Relaxed structures: Mo2S3Se

Shear strain was applied to Mo2S3Se between [11-20] and [0001]. The strain is the decrease of the right angle between them, in hundredths of a radian. Only the atoms relaxed in the strained cells.

Mo2S3Se (P3m1), +1.2% shear strain between [11-20] and [0001], relaxed in PBE+D3(BJ) (GPAW):
6
Lattice="1.5893 0.0095 2.7527 1.5893 0.0095 -2.7527 0.0734 12.2207 0" pbc="T T T"
Se 1.614 1.434 -0.916
S 1.597 4.698 -0.916
Mo 1.647 9.145 -0.919
Mo 1.605 3.156 0.919
S 1.655 7.587 0.916
S 1.639 10.7 0.916

Mo2S3Se (P3m1), +2.4% shear strain between [11-20] and [0001], relaxed in PBE+D3(BJ) (GPAW):
6
Lattice="1.5893 0.0191 2.7527 1.5893 0.0191 -2.7527 0.1467 12.2207 0" pbc="T T T"
Se 1.637 1.443 -0.909
S 1.602 4.706 -0.908
Mo 1.706 9.155 -0.927
Mo 1.619 3.165 0.927
S 1.723 7.598 0.908
S 1.69 10.71 0.909

Mo2S3Se (P3m1), +3.6% shear strain between [11-20] and [0001], relaxed in PBE+D3(BJ) (GPAW):
6
Lattice="1.5893 0.0286 2.7527 1.5893 0.0286 -2.7527 0.2201 12.2207 0" pbc="T T T"
Se 1.66 1.453 -0.898
S 1.608 4.715 -0.897
Mo 1.765 9.165 -0.938
Mo 1.633 3.174 0.938
S 1.79 7.608 0.897
S 1.741 10.719 0.898
